Relaxed structures: AuSb2S2

In a sheet of AuSb2S2, one Sb atom in 8 (5-fold site) was replaced by As or Te. All runs used one cell of 20 atoms, in which the atoms and the in-plane lattice relaxed.

A sheet of AuSb2S2, relaxed in PBEsol (our DFT code) (doubtful: a reported test of magnetic order or of stability may not show what is said of it):
20
Lattice="7.8589 0.8582 0 -3.0767 6.464 0 0 0 21.1803" pbc="T T F"
S 0.045 5.163 6.964
S 3.975 5.592 6.964
Sb 0.745 0.211 7.846
Sb 4.674 0.641 7.846
S 2.701 2.211 8.656
S 6.631 2.64 8.656
Sb 0.037 4.206 9.195
Sb 3.967 4.635 9.195
Au -2.036 5.601 10.246
Au 1.893 6.03 10.246
Au 2.889 1.292 10.934
Au 6.818 1.721 10.934
Sb 0.815 2.687 11.986
Sb 4.745 3.116 11.986
S -1.848 4.682 12.524
S 2.081 5.111 12.524
Sb 0.108 6.682 13.334
Sb 4.037 7.111 13.334
S 0.808 1.73 14.216
S 4.737 2.159 14.216

A sheet of AuSb2S2, relaxed in LDA (SIESTA) (doubtful):
20
Lattice="7.5243 1.0301 0 -2.813 6.5431 0 0 0 21.1803" pbc="T T F"
S 0.238 5.255 6.951
S 4 5.77 6.951
Sb 0.923 0.25 7.87
Sb 4.685 0.765 7.87
S 2.556 2.333 8.606
S 6.318 2.848 8.606
Sb 0.373 4.268 9.173
Sb 4.135 4.783 9.173
Au -1.737 5.686 10.304
Au 2.025 6.201 10.304
Au 2.686 1.373 10.876
Au 6.448 1.888 10.876
Sb 0.576 2.791 12.007
Sb 4.338 3.306 12.007
S -1.607 4.725 12.575
S 2.155 5.24 12.575
Sb 0.026 6.808 13.31
Sb 3.788 7.323 13.31
S 0.711 1.803 14.23
S 4.473 2.318 14.23

Te substituting for Sb (5-fold site) in a sheet of AuSb2S2, 1 in 8, relaxed in PBEsol (our DFT code):
20
Lattice="7.5168 0.0278 0 -3.7355 7.4152 0 0 0 21.1803" pbc="T T F"
S 2.813 5.344 6.987
S -0.824 5.483 7.11
Sb -2.836 6.996 7.728
Sb 4.706 0.285 7.929
S 2.7 1.735 8.593
S -0.881 1.86 8.715
Sb 2.563 4.479 9.208
Sb -0.593 4.552 9.332
Au -2.914 6.184 10.234
Au 1.086 6.624 10.324
Au 2.644 0.844 10.859
Au 6.702 1.219 10.979
Sb 4.269 2.913 11.88
Sb 1.244 2.997 12.012
S 4.587 5.673 12.602
S 1.08 5.788 12.611
Sb -0.98 7.227 13.283
Te 6.586 0.373 13.467
S 4.635 1.955 14.094
S 0.929 2.027 14.216

Te substituting for Sb (5-fold site) in a sheet of AuSb2S2, 1 in 8, relaxed in r2SCAN (VASP):
20
Lattice="7.7609 -0.3336 0 -4.215 7.8492 0 0 0 21.1803" pbc="T T F"
S 2.523 5.293 6.944
S -1.414 5.407 6.986
Sb -3.252 7.009 7.584
Sb 4.754 0.296 8.013
S -0.845 1.863 8.719
S 2.959 1.808 8.762
Sb -1.043 4.442 9.167
Sb 1.987 4.731 9.231
Au -3.367 6.468 10.162
Au 0.642 6.843 10.287
Au 2.812 0.707 10.929
Au 6.936 0.958 11.021
Sb 1.549 2.88 11.954
Sb 4.496 3.11 12.023
S 0.635 5.857 12.518
S 4.382 5.622 12.575
Sb -1.271 7.262 13.21
Te 6.794 0.513 13.61
S 4.943 1.998 14.197
S 0.925 2.234 14.271

Te substituting for Sb (5-fold site) in a sheet of AuSb2S2, 1 in 8, relaxed in MS-PBEl (VASP):
20
Lattice="7.734 0.0547 0 -3.8175 7.5559 0 0 0 21.1803" pbc="T T F"
S 3.048 5.409 7.005
S -0.855 5.559 7.055
Sb -2.861 7 7.679
Sb 4.857 0.5 8.003
S 2.839 1.859 8.644
S -0.95 1.912 8.745
Sb 2.704 4.732 9.303
Sb -0.558 4.806 9.331
Au -2.896 6.273 10.217
Au 1.131 6.815 10.322
Au 2.727 0.803 10.864
Au 6.839 1.27 10.997
Sb 1.258 2.936 11.912
Sb 4.318 2.876 11.864
S 1.075 5.85 12.589
S 4.798 5.763 12.587
Sb -0.994 7.172 13.214
Te 6.75 0.559 13.515
S 4.819 2.026 14.124
S 0.814 2.115 14.195

Te substituting for Sb (5-fold site) in a sheet of AuSb2S2, 1 in 8, relaxed in LDA (SIESTA) (doubtful):
20
Lattice="7.4478 0.0717 0 -3.6577 7.3659 0 0 0 21.1803" pbc="T T F"
S 2.757 5.334 6.964
S -0.763 5.494 7.132
Sb -2.825 7.025 7.734
Sb 4.65 0.242 7.888
S 2.606 1.712 8.56
S -0.872 1.884 8.712
Sb 2.56 4.395 9.18
Sb -0.57 4.505 9.369
Au -2.914 6.156 10.251
Au 1.166 6.627 10.351
Au 2.587 0.831 10.827
Au 6.702 1.258 10.975
Sb 4.287 2.948 11.836
Sb 1.257 3.06 12.026
S 4.59 5.622 12.601
S 1.171 5.783 12.628
Sb -0.911 7.233 13.307
Te 6.575 0.367 13.5
S 4.554 1.966 14.081
S 1 2.061 14.24
